Relaxed structures: CsRb2TeF

In CsRb2TeF, every Cs atom was replaced by Li, Na or K. Each began in the structure of CsRb2TeF, and the atoms and the lattice relaxed within its symmetry.

CsRb2TeF (P4/mmm), relaxed in PBEsol+D3(BJ) (GPAW):
{"group": "P4/mmm", "cell": {"a": 5.427, "c": 5.546}, "sites": [["Cs", "1a", 0, 0, 0], ["F", "1b", 0, 0, 0.5], ["Rb", "2e", 0, 0.5, 0.5], ["Te", "1c", 0.5, 0.5, 0]]}

CsRb2TeF (P4/mmm), relaxed in r2SCAN (VASP):
{"group": "P4/mmm", "cell": {"a": 5.61, "c": 5.726}, "sites": [["Cs", "1a", 0, 0, 0], ["F", "1b", 0, 0, 0.5], ["Rb", "2e", 0, 0.5, 0.5], ["Te", "1c", 0.5, 0.5, 0]]}

CsRb2TeF (P4/mmm), relaxed in PBEsol+D3 (SIESTA):
{"group": "P4/mmm", "cell": {"a": 5.508, "c": 5.613}, "sites": [["Cs", "1a", 0, 0, 0], ["F", "1b", 0, 0, 0.5], ["Rb", "2e", 0, 0.5, 0.5], ["Te", "1c", 0.5, 0.5, 0]]}

LiRb2TeF (P4/mmm), unstable to distortion according to a learned potential, relaxed in PBEsol+D3(BJ) (GPAW):
{"group": "P4/mmm", "cell": {"a": 5.372, "c": 4.57}, "sites": [["F", "1b", 0, 0, 0.5], ["Li", "1a", 0, 0, 0], ["Rb", "2e", 0, 0.5, 0.5], ["Te", "1c", 0.5, 0.5, 0]]}

LiRb2TeF (P4/mmm), unstable to distortion according to a learned potential, relaxed in r2SCAN (VASP):
{"group": "P4/mmm", "cell": {"a": 5.512, "c": 4.771}, "sites": [["F", "1b", 0, 0, 0.5], ["Li", "1a", 0, 0, 0], ["Rb", "2e", 0, 0.5, 0.5], ["Te", "1c", 0.5, 0.5, 0]]}

LiRb2TeF (P4/mmm), unstable to distortion according to a learned potential, relaxed in PBEsol+D3 (SIESTA):
{"group": "P4/mmm", "cell": {"a": 5.422, "c": 4.664}, "sites": [["F", "1b", 0, 0, 0.5], ["Li", "1a", 0, 0, 0], ["Rb", "2e", 0, 0.5, 0.5], ["Te", "1c", 0.5, 0.5, 0]]}

NaRb2TeF (P4/mmm), unstable to distortion according to a learned potential, relaxed in PBEsol+D3(BJ) (GPAW):
{"group": "P4/mmm", "cell": {"a": 5.306, "c": 4.886}, "sites": [["F", "1b", 0, 0, 0.5], ["Na", "1a", 0, 0, 0], ["Rb", "2e", 0, 0.5, 0.5], ["Te", "1c", 0.5, 0.5, 0]]}

NaRb2TeF (P4/mmm), unstable to distortion according to a learned potential, relaxed in r2SCAN (VASP):
{"group": "P4/mmm", "cell": {"a": 5.461, "c": 5.052}, "sites": [["F", "1b", 0, 0, 0.5], ["Na", "1a", 0, 0, 0], ["Rb", "2e", 0, 0.5, 0.5], ["Te", "1c", 0.5, 0.5, 0]]}

NaRb2TeF (P4/mmm), unstable to distortion according to a learned potential, relaxed in PBEsol+D3 (SIESTA):
{"group": "P4/mmm", "cell": {"a": 5.378, "c": 4.986}, "sites": [["F", "1b", 0, 0, 0.5], ["Na", "1a", 0, 0, 0], ["Rb", "2e", 0, 0.5, 0.5], ["Te", "1c", 0.5, 0.5, 0]]}

KRb2TeF (P4/mmm), relaxed in PBEsol+D3(BJ) (GPAW):
{"group": "P4/mmm", "cell": {"a": 5.325, "c": 5.189}, "sites": [["F", "1b", 0, 0, 0.5], ["K", "1a", 0, 0, 0], ["Rb", "2e", 0, 0.5, 0.5], ["Te", "1c", 0.5, 0.5, 0]]}

KRb2TeF (P4/mmm), relaxed in PBEsol+D3 (SIESTA):
{"group": "P4/mmm", "cell": {"a": 5.409, "c": 5.274}, "sites": [["F", "1b", 0, 0, 0.5], ["K", "1a", 0, 0, 0], ["Rb", "2e", 0, 0.5, 0.5], ["Te", "1c", 0.5, 0.5, 0]]}
